Computed properties of Au4H4Se3S (Cm)

Au4H4Se3S was built from AuHS (Aem2) by replacing 75% of the S by Se in an ordered pattern.

Our DFT code relaxed the cell in rVV10, with our DFT code's soft PAW datasets, plane waves to 420 eV, Gaussian smearing of 0.02 eV. That geometry also served for G0W0@PBEsol (VASP).

Computing times, on virtual CPUs of a shared Intel Xeon server
Method | k-points | One run
rVV10 (our DFT code) | 5×5×5 | 5.2 min on 1 CPU
TASK (GPAW) | 5×5×5 | not given
HSE06+D3(BJ) (our DFT code) | 3×3×3 | 3.5 min on 2 CPUs
G0W0@PBEsol (VASP) | 2×2×2 | not given
evGW0@r2SCAN (VASP) | 2×2×2 | not given
One run is the wall time to compute the 12-atom cell from scratch, at fixed geometry with those k-points, plus any analysis of its bands, orbitals and charges, which differs between methods. Semilocal runs correct the energies, forces and stresses of HSE06+D3(BJ) (our DFT code) for a coarse k-mesh, and a single run's time leaves them out.

The G0W0@PBEsol gap is rough, as its basis and k-mesh aren't fully converged. The formation energy's elemental references include the S8 molecule. The geometry comes from the rVV10 functional, which tends to make lattice constants too large, by up to about 3%.

The crystal is monoclinic, Cm (No. 8), with a = 12.530 Å, b = 7.215 Å, c = 6.331 Å, β = 119.9°. Its sites are H 2a (0.0586, 0, 0.511), 2a (0.5646, 0, 0.029), 2a (0.4344, 0, 0.401), 2a (0.9358, 0, 0.872); Se 2a (0.1006, 0, 0.327), 2a (0.5953, 0, 0.828), 2a (0.4061, 0, 0.141); S 2a (0.8969, 0, 0.628); Au 4b (0.2509, 0.250, 0.991), 4b (0.2530, 0.255, 0.496).

At 0 K, rVV10 finds no imaginary vibration at the zone centre.

Method | Band gap (eV) | Formation energy (eV/atom) | Volume per atom (Å³) | Bulk modulus (GPa)
rVV10 | 1.36 | −0.035 | 20.67 | 21
G0W0@PBEsol | 2.33 | n/a | n/a | n/a

In rVV10 the gap is indirect; the valence edge is mainly Au d and Se p. The self-consistent evGW0@r2SCAN in the program VASP gives a band gap of 2.66 eV. The hybrid HSE06+D3(BJ) in our DFT code disagrees on the volume per atom, giving 19.21 Å³. r2SCAN+D3(BJ) in our DFT code has no result, as it relaxes the crystal to another structure. The machine-learned potential PET-OMat-S+D3(BJ) has no result, as it relaxes the crystal to another structure.